Crystal record: ScPd2InGa2 (P-3m1)

This crystal was derived from ScPd2AgGa2 (P-3m1) by replacing Ag by In.

Method
Our DFT code relaxed the cell in r2SCAN, with our DFT code's soft PAW datasets, plane waves to 500 eV, Gaussian smearing of 0.1 eV. A copy was also relaxed with PBEsol (our DFT code), the machine-learned potential PET-OMat-S and r2SCAN+D3(BJ) (our DFT code).

Computing times, on virtual CPUs of a shared AMD EPYC server
Method | k-points | One run
r2SCAN (our DFT code) | 10×10×7 | 49 s on 1 CPU
r2SCAN (GPAW) | 10×10×7 | not given
PBEsol (our DFT code) | 10×10×7 | 37 s on 1 CPU
r2SCAN+D3(BJ) (our DFT code) | 10×10×7 | 39 s on 1 CPU
HSE06 (our DFT code) | 8×8×6 | 1.9 min on 6 CPUs
PET-OMat-S | n/a | under 1 s on 1 CPU
PBEsol+DMFT (w2dynamics) | 12×12×8 | not given
One run is the wall time to compute the 6-atom cell from scratch, at fixed geometry with those k-points, plus any analysis of its bands, orbitals and charges, which differs between methods. DMFT's k-points and times are for primitive cells, which can have fewer atoms, and one run covers its bands and all the iterations of its loop.

A machine-learned potential finds that this structure, once disturbed, distorts and gains at least 32 meV per atom. The density of states is a broadened average over interpolated bands, and can be 20% or more from the value at the Fermi level itself.

Structure
The crystal is trigonal (P-3m1). Its primitive cell in POSCAR format:
ScPd2InGa2
1.0
4.4159 0 0
-2.208 3.8243 0
0 0 6.1319
Sc Ga Pd In
1 2 2 1
Direct
0 0 0
0.3333 0.6667 0.782
0.6667 0.3333 0.218
0.3333 0.6667 0.2548
0.6667 0.3333 0.7452
0 0 0.5

Stability
At 0 K, PBEsol finds no imaginary vibration at the zone centre, though PET-OMat-S finds it unstable, with imaginary vibration in a supercell of 48 atoms (down to 32i cm⁻¹).

Properties
Formation energy (eV/atom): r2SCAN gives −0.650, PBEsol gives −0.647, PET-OMat-S gives −0.611, r2SCAN+D3(BJ) gives −0.667
Volume per atom (Å³): r2SCAN gives 17.26, PBEsol gives 16.85, PET-OMat-S gives 17.86, r2SCAN+D3(BJ) gives 16.90
Bulk modulus (GPa): PBEsol gives 109, PET-OMat-S gives 89
Density of states at E_F (states/eV per atom): r2SCAN gives 0.47, PBEsol gives 0.50, r2SCAN+D3(BJ) gives 0.46
Shear modulus (GPa): PBEsol gives 31, PET-OMat-S gives 22
Debye temperature from elasticity (K): PBEsol gives 252, PET-OMat-S gives 214

It has no band gap in r2SCAN. It has none in HSE06 either. Dynamical mean-field theory (PBEsol+DMFT in w2dynamics; U = 5.1 eV and J = 0.7 eV on Pd d) describes the paramagnet at 600 K. Such results depend on U and J. The paramagnet is a Fermi liquid. It has a mass enhancement of 1.0 and no large unscreened d moment.